Relaxed structures: YScO2

Films of YScO2 were cut with (10-10) or (11-20) faces. Each has the bulk's composition, and bare surfaces. Indices refer to the conventional cell of the ordered crystal (R-3m). The in-plane lattice was held at the bulk's, and all atoms relaxed.

YScO2 (R-3m), relaxed in r2SCAN:
{"group": "R-3m", "cell": {"a": 3.558, "c": 18.285}, "sites": [["O", "6c", 0, 0, 0.3899], ["Sc", "3b", 0, 0, 0.5], ["Y", "3a", 0, 0, 0]]}

The (10-10) surface of YScO2 (R-3m), 10.2 Å film, relaxed in r2SCAN:
40
Lattice="18.2854 0 0 0 3.5577 0 0 0 22.1831" pbc="T T F"
Sc 14.971 1.779 6.43
O 13.077 1.779 6.505
Y 6.173 1.779 6.578
O 5.036 0 7.207
Y 12.057 0 7.435
O 1.057 0 7.707
Sc 2.993 0 7.718
O 15.723 1.779 8.235
O 11.019 1.779 8.44
O 6.967 1.779 8.529
Sc 9.033 1.779 8.589
Y 18.274 1.779 8.632
O 13.222 0 9.285
Sc 15.334 0 9.347
Y 5.912 0 9.604
O 17.318 0 9.668
Y 12.251 1.779 10.483
Sc 3.025 1.779 10.633
O 0.981 1.779 10.667
O 5.064 1.779 10.694
O 7.126 0 11.49
O 11.209 0 11.517
Sc 9.165 0 11.55
Y 18.225 0 11.7
O 13.157 1.779 12.515
Y 6.278 1.779 12.579
Sc 15.142 1.779 12.836
O 17.253 1.779 12.898
Sc 3.157 0 13.594
Y 12.201 0 13.551
O 1.171 0 13.743
O 5.223 0 13.654
O 14.753 0 13.948
Sc 9.197 1.779 14.465
O 11.133 1.779 14.476
Y 0.133 1.779 14.748
O 7.155 1.779 14.976
Y 6.017 0 15.606
O 17.399 0 15.678
Sc 15.505 0 15.753

The (10-10) surface of YScO2 (R-3m), 10.2 Å film, relaxed in PBEsol:
40
Lattice="18.1269 0 0 0 3.5346 0 0 0 22.1831" pbc="T T F"
O 12.939 1.767 6.498
Sc 14.821 1.767 6.474
Y 6.101 1.767 6.605
O 4.996 0 7.26
Y 11.951 0 7.456
O 1.045 0 7.718
Sc 2.967 0 7.739
O 15.61 1.767 8.248
O 6.917 1.767 8.538
O 10.924 1.767 8.459
Sc 8.958 1.767 8.628
Y 18.115 1.767 8.649
O 13.103 0 9.3
Sc 15.196 0 9.35
Y 5.876 0 9.609
O 17.171 0 9.679
Y 12.148 1.767 10.486
Sc 2.996 1.767 10.637
O 0.975 1.767 10.67
O 5.02 1.767 10.682
O 7.065 0 11.501
Sc 9.088 0 11.546
O 11.109 0 11.514
Y 18.063 0 11.697
O 13.04 1.767 12.505
Y 6.209 1.767 12.575
Sc 15.016 1.767 12.833
O 17.108 1.767 12.883
Y 12.097 0 13.534
Sc 3.127 0 13.555
O 5.168 0 13.645
O 1.16 0 13.724
O 14.602 0 13.935
Sc 9.118 1.767 14.444
O 11.039 1.767 14.465
Y 0.133 1.767 14.727
O 7.089 1.767 14.923
Y 5.984 0 15.578
Sc 15.391 0 15.709
O 17.273 0 15.685

The (11-20) surface of YScO2 (R-3m), 10.6 Å film, relaxed in r2SCAN:
24
Lattice="6.4319 0.0042 0 -1.9718 5.8382 0 0 0 21.8364" pbc="T T F"
O 5.022 0.786 6.505
O -0.562 5.056 6.505
Sc 3.216 0.002 6.616
Y -0.986 2.919 6.644
Y 0 0 8.122
O 0.314 2.3 8.261
O 4.146 3.543 8.261
Sc 2.23 2.921 8.362
Sc 3.216 0.002 9.987
O 5.132 0.652 9.989
O -0.672 5.19 9.989
Y -0.986 2.919 10.106
Y 0 0 11.73
O 0.314 2.271 11.847
Sc 2.23 2.921 11.849
O 4.147 3.571 11.847
Sc 3.216 0.002 13.474
O 5.132 0.624 13.575
O -0.672 5.219 13.575
Y -0.986 2.919 13.714
Y 0 0 15.192
Sc 2.23 2.921 15.221
O 0.424 2.137 15.332
O 4.036 3.705 15.332

The (11-20) surface of YScO2 (R-3m), 10.6 Å film, relaxed in PBEsol:
24
Lattice="6.3776 0 0 -1.9589 5.8002 0 0 0 21.8364" pbc="T T F"
O 4.983 0.774 6.52
O -0.564 5.027 6.52
Sc 3.189 0 6.66
Y -0.979 2.9 6.674
Y 0 0 8.139
O 0.31 2.283 8.28
O 4.109 3.518 8.28
Sc 2.209 2.9 8.395
Sc 3.189 0 9.996
O 5.089 0.644 9.992
O -0.67 5.156 9.992
Y -0.979 2.9 10.114
Y 0 0 11.723
O 0.309 2.256 11.844
Sc 2.209 2.9 11.841
O 4.11 3.545 11.844
Sc 3.189 0 13.441
O 5.088 0.618 13.556
O -0.67 5.183 13.556
Y -0.979 2.9 13.697
Y 0 0 15.162
Sc 2.209 2.9 15.176
O 0.415 2.127 15.317
O 4.003 3.674 15.317
